Cd8Hg2Te3SSe6 (Pm)

Cd8Hg2Te3SSe6 was built from Cd4HgS2Se3 (R3m; itself made from CdSe by substitution) by replacing 75% of the S by Te in an ordered pattern.

The geometry is from PBEsol (VASP, 450 eV cutoff) under symmetry constraints. Single-point runs followed with the hybrid HSE06 (VASP). Values from the machine-learned potential PET-OMAD-S+D3(BJ) follow a separate relaxation.

Computing times, on virtual CPUs of a shared AMD EPYC server
Method | k-points | One run
PBEsol (VASP) | 5×3×1 | 4.7 min on 2 CPUs
HSE06 (VASP) | 3×2×1 | 5.3 min on 16 CPUs
PET-OMAD-S+D3(BJ) | n/a | under 1 s on 1 CPU
One run is the wall time to compute the 20-atom cell from scratch, at fixed geometry with those k-points, plus any analysis of its bands, orbitals and charges, which differs between methods.

Spin-orbit coupling is left out of the properties listed below, though the crystal holds Hg and Te. The formation energy's elemental references include the S8 molecule.

The crystal is monoclinic (Pm). Its primitive cell in POSCAR format:
Cd8Hg2Te3SSe6
1.0
4.389 0 0
0 -7.5746 -0.0092
0 2.5032 -17.8917
Te S Se Cd Hg
3 1 6 8 2
Direct
0 0.1493 0.4559
0.5 0.6517 0.4489
0.5 0.4487 0.8518
0 0.9527 0.8513
0.5 0.8541 0.0446
0 0.3448 0.0492
0 0.7491 0.2407
0.5 0.2481 0.2464
0.5 0.0467 0.6579
0 0.5547 0.6534
0 0.9983 0.9945
0.5 0.503 0.0076
0 0.799 0.3867
0.5 0.2935 0.3926
0 0.2028 0.6143
0.5 0.7014 0.6055
0.5 0.0801 0.8058
0 0.6231 0.8012
0.5 0.9023 0.1935
0 0.3965 0.198

At 0 K, PET-OMAD-S+D3(BJ) finds no imaginary vibration in a supercell of 40 atoms.

Property | Method and value
Band gap (eV) | PBEsol gives 0.00, HSE06 gives 0.55
Formation energy (eV/atom) | PBEsol gives −0.420, PET-OMAD-S+D3(BJ) gives −0.350
Volume per atom (Å³) | PBEsol gives 29.75, PET-OMAD-S+D3(BJ) gives 28.63
Bulk modulus (GPa) | PET-OMAD-S+D3(BJ) gives 52

It has no band gap in PBEsol.